Relaxed structures: ScSe3

A uniaxial stress strained ScSe3 along [010]. Positive strain is tensile. The atoms and the rest of the lattice relaxed, so that the only stress is the imposed one.

ScSe3 (Cmcm), relaxed in rev-vdW-DF2 (VASP):
{"group": "Cmcm", "cell": {"a": 3.812, "b": 23.302, "c": 3.813}, "sites": [["Sc", "4c", 0, 0.1716, 0.75], ["Se", "4c", 0, 0.075, 0.25], ["Se", "4c", 0, 0.293, 0.75], ["Se", "4c", 0, 0.4249, 0.25]]}

ScSe3 (Cmcm), -2.4% uniaxial strain along [010], relaxed in r2SCAN+D3(BJ) (VASP):
{"group": "Cmcm", "cell": {"a": 3.791, "b": 22.828, "c": 3.792}, "sites": [["Sc", "4c", 0, 0.1713, 0.75], ["Se", "4c", 0, 0.0732, 0.25], ["Se", "4c", 0, 0.2936, 0.75], ["Se", "4c", 0, 0.4267, 0.25]]}

ScSe3 (Cmcm), -2.4% uniaxial strain along [010], relaxed in rev-vdW-DF2 (VASP):
{"group": "Cmcm", "cell": {"a": 3.82, "b": 22.743, "c": 3.822}, "sites": [["Sc", "4c", 0, 0.1706, 0.75], ["Se", "4c", 0, 0.073, 0.25], ["Se", "4c", 0, 0.2936, 0.75], ["Se", "4c", 0, 0.4268, 0.25]]}

ScSe3 (Cmcm), -1.2% uniaxial strain along [010], relaxed in r2SCAN+D3(BJ) (VASP):
{"group": "Cmcm", "cell": {"a": 3.788, "b": 23.109, "c": 3.789}, "sites": [["Sc", "4c", 0, 0.1717, 0.75], ["Se", "4c", 0, 0.0742, 0.25], ["Se", "4c", 0, 0.2933, 0.75], ["Se", "4c", 0, 0.4258, 0.25]]}

ScSe3 (Cmcm), -1.2% uniaxial strain along [010], relaxed in rev-vdW-DF2 (VASP):
{"group": "Cmcm", "cell": {"a": 3.815, "b": 23.022, "c": 3.817}, "sites": [["Sc", "4c", 0, 0.1711, 0.75], ["Se", "4c", 0, 0.074, 0.25], ["Se", "4c", 0, 0.2933, 0.75], ["Se", "4c", 0, 0.4259, 0.25]]}

ScSe3 (Cmcm), +1.2% uniaxial strain along [010], relaxed in r2SCAN+D3(BJ) (VASP):
{"group": "Cmcm", "cell": {"a": 3.783, "b": 23.67, "c": 3.783}, "sites": [["Sc", "4c", 0, 0.1726, 0.75], ["Se", "4c", 0, 0.0765, 0.25], ["Se", "4c", 0, 0.2928, 0.75], ["Se", "4c", 0, 0.4235, 0.25]]}

ScSe3 (Cmcm), +1.2% uniaxial strain along [010], relaxed in rev-vdW-DF2 (VASP):
{"group": "Cmcm", "cell": {"a": 3.809, "b": 23.582, "c": 3.809}, "sites": [["Sc", "4c", 0, 0.1722, 0.75], ["Se", "4c", 0, 0.0763, 0.25], ["Se", "4c", 0, 0.2927, 0.75], ["Se", "4c", 0, 0.4237, 0.25]]}

ScSe3 (Cmcm), +2.4% uniaxial strain along [010], relaxed in r2SCAN+D3(BJ) (VASP):
{"group": "Cmcm", "cell": {"a": 3.781, "b": 23.951, "c": 3.782}, "sites": [["Sc", "4c", 0, 0.1732, 0.75], ["Se", "4c", 0, 0.0779, 0.25], ["Se", "4c", 0, 0.2925, 0.75], ["Se", "4c", 0, 0.4221, 0.25]]}

ScSe3 (Cmcm), +2.4% uniaxial strain along [010], relaxed in rev-vdW-DF2 (VASP):
{"group": "Cmcm", "cell": {"a": 3.807, "b": 23.861, "c": 3.807}, "sites": [["Sc", "4c", 0, 0.1728, 0.75], ["Se", "4c", 0, 0.0777, 0.25], ["Se", "4c", 0, 0.2924, 0.75], ["Se", "4c", 0, 0.4223, 0.25]]}

ScSe3 (Cmcm), +2.4% uniaxial strain along [010], other dimensions held, relaxed in r2SCAN+D3(BJ) (VASP):
{"group": "Cmcm", "cell": {"a": 3.785, "b": 23.951, "c": 3.786}, "sites": [["Sc", "4c", 0, 0.1733, 0.75], ["Se", "4c", 0, 0.078, 0.25], ["Se", "4c", 0, 0.2925, 0.75], ["Se", "4c", 0, 0.422, 0.25]]}

ScSe3 (Cmcm), +2.4% uniaxial strain along [010], other dimensions held, relaxed in rev-vdW-DF2 (VASP):
{"group": "Cmcm", "cell": {"a": 3.812, "b": 23.861, "c": 3.813}, "sites": [["Sc", "4c", 0, 0.1729, 0.75], ["Se", "4c", 0, 0.0778, 0.25], ["Se", "4c", 0, 0.2924, 0.75], ["Se", "4c", 0, 0.4222, 0.25]]}
